Relaxed structures: NbW

Films of NbW with (001) faces were cut to different thicknesses. Each has the bulk's composition, and bare surfaces. The in-plane lattice was held at the bulk's, and all atoms relaxed.

NbW (P4/nmm), relaxed in r2SCAN+SOC:
{"group": "P4/nmm", "origin": 2, "cell": {"a": 3.214, "c": 6.512}, "sites": [["Nb", "2c", 0.25, 0.25, 0.8701], ["W", "2c", 0.25, 0.25, 0.3813]]}

The (001) surface of NbW (P4/nmm), 6.5 Å film, relaxed in r2SCAN:
4
Lattice="3.2139 0 0 0 3.2139 0 0 0 17.7873" pbc="T T F"
Nb 1.607 0 6.601
W 0 1.607 8.071
W 1.607 0 9.716
Nb 0 1.607 11.186

The (001) surface of NbW (P4/nmm), 6.5 Å film, relaxed in PBEsol:
4
Lattice="3.1964 0 0 0 3.1964 0 0 0 17.7873" pbc="T T F"
Nb 1.598 0 6.597
W 0 1.598 8.087
W 1.598 0 9.7
Nb 0 1.598 11.191

The (001) surface of NbW (P4/nmm), 6.5 Å film, relaxed in r2SCAN+SOC:
4
Lattice="3.2139 0 0 0 3.2139 0 0 0 17.7873" pbc="T T F"
Nb 1.607 0 6.596
W 0 1.607 8.077
W 1.607 0 9.71
Nb 0 1.607 11.191

The (001) surface of NbW (P4/nmm), 12.9 Å film, relaxed in r2SCAN:
8
Lattice="3.2139 0 0 0 3.2139 0 0 0 24.2426" pbc="T T F"
Nb 1.607 0 6.544
W 0 1.607 8.073
W 1.607 0 9.644
Nb 0 1.607 11.298
Nb 1.607 0 12.945
W 0 1.607 14.599
W 1.607 0 16.17
Nb 0 1.607 17.698

The (001) surface of NbW (P4/nmm), 12.9 Å film, relaxed in PBEsol:
8
Lattice="3.1964 0 0 0 3.1964 0 0 0 24.2426" pbc="T T F"
Nb 1.598 0 6.584
W 0 1.598 8.106
W 1.598 0 9.668
Nb 0 1.598 11.313
Nb 1.598 0 12.929
W 0 1.598 14.575
W 1.598 0 16.136
Nb 0 1.598 17.658

The (001) surface of NbW (P4/nmm), 12.9 Å film, relaxed in r2SCAN+SOC:
8
Lattice="3.2139 0 0 0 3.2139 0 0 0 24.2426" pbc="T T F"
Nb 1.607 0 6.544
W 0 1.607 8.074
W 1.607 0 9.644
Nb 0 1.607 11.296
Nb 1.607 0 12.947
W 0 1.607 14.598
W 1.607 0 16.168
Nb 0 1.607 17.698

The (001) surface of NbW (P4/nmm), 19.4 Å film, relaxed in r2SCAN:
12
Lattice="3.2139 0 0 0 3.2139 0 0 0 30.6979" pbc="T T F"
Nb 1.607 0 6.529
W 0 1.607 8.043
W 1.607 0 9.625
Nb 0 1.607 11.26
Nb 1.607 0 12.931
W 0 1.607 14.579
W 1.607 0 16.119
Nb 0 1.607 17.767
Nb 1.607 0 19.438
W 0 1.607 21.073
W 1.607 0 22.654
Nb 0 1.607 24.169

The (001) surface of NbW (P4/nmm), 19.4 Å film, relaxed in PBEsol:
12
Lattice="3.1964 0 0 0 3.1964 0 0 0 30.6979" pbc="T T F"
Nb 1.598 0 6.593
W 0 1.598 8.105
W 1.598 0 9.674
Nb 0 1.598 11.304
Nb 1.598 0 12.948
W 0 1.598 14.579
W 1.598 0 16.119
Nb 0 1.598 17.75
Nb 1.598 0 19.394
W 0 1.598 21.024
W 1.598 0 22.593
Nb 0 1.598 24.105

The (001) surface of NbW (P4/nmm), 19.4 Å film, relaxed in r2SCAN+SOC:
12
Lattice="3.2139 0 0 0 3.2139 0 0 0 30.6979" pbc="T T F"
Nb 1.607 0 6.521
W 0 1.607 8.042
W 1.607 0 9.618
Nb 0 1.607 11.257
Nb 1.607 0 12.93
W 0 1.607 14.577
W 1.607 0 16.121
Nb 0 1.607 17.768
Nb 1.607 0 19.441
W 0 1.607 21.079
W 1.607 0 22.656
Nb 0 1.607 24.177
